Relaxed structures: YCu4Al2

In YCu4Al2, a fraction x of the Al atoms was replaced by Ga. Every composition used one cell of 14 atoms with 4 of these sites, and the atoms and the lattice relaxed.

Y2Cu8Al3Ga (P-4m2), relaxed in PBEsol (VASP):
{"group": "P-4m2", "cell": {"a": 6.335, "c": 5.057}, "sites": [["Al", "1a", 0, 0, 0], ["Al", "1b", 0.5, 0.5, 0], ["Al", "1d", 0, 0, 0.5], ["Cu", "8l", 0.19, 0.3092, 0.7524], ["Ga", "1c", 0.5, 0.5, 0.5], ["Y", "2g", 0, 0.5, 0.2518]]}

YCu4AlGa (I-4m2), relaxed in r2SCAN (VASP):
{"group": "I-4m2", "cell": {"a": 6.37, "c": 5.06}, "sites": [["Al", "2d", 0, 0.5, 0.75], ["Cu", "8g", 0.1897, 0.1897, 0.5], ["Ga", "2c", 0, 0.5, 0.25], ["Y", "2a", 0, 0, 0]]}

YCu4AlGa (I-4m2), relaxed in PBEsol (VASP):
{"group": "I-4m2", "cell": {"a": 6.342, "c": 5.033}, "sites": [["Al", "2d", 0, 0.5, 0.75], ["Cu", "8g", 0.1902, 0.1902, 0.5], ["Ga", "2c", 0, 0.5, 0.25], ["Y", "2a", 0, 0, 0]]}

Y2Cu8AlGa3 (P-4m2), relaxed in PBEsol (VASP):
{"group": "P-4m2", "cell": {"a": 6.342, "c": 5.023}, "sites": [["Al", "1b", 0.5, 0.5, 0], ["Cu", "8l", 0.1904, 0.3103, 0.7525], ["Ga", "1a", 0, 0, 0], ["Ga", "1c", 0.5, 0.5, 0.5], ["Ga", "1d", 0, 0, 0.5], ["Y", "2g", 0, 0.5, 0.2517]]}

YCu4Ga2 (I4/mmm), relaxed in PBEsol (VASP):
{"group": "I4/mmm", "cell": {"a": 6.344, "c": 5.015}, "sites": [["Cu", "8h", 0.1899, 0.1899, 0.5], ["Ga", "4d", 0, 0.5, 0.25], ["Y", "2a", 0, 0, 0]]}
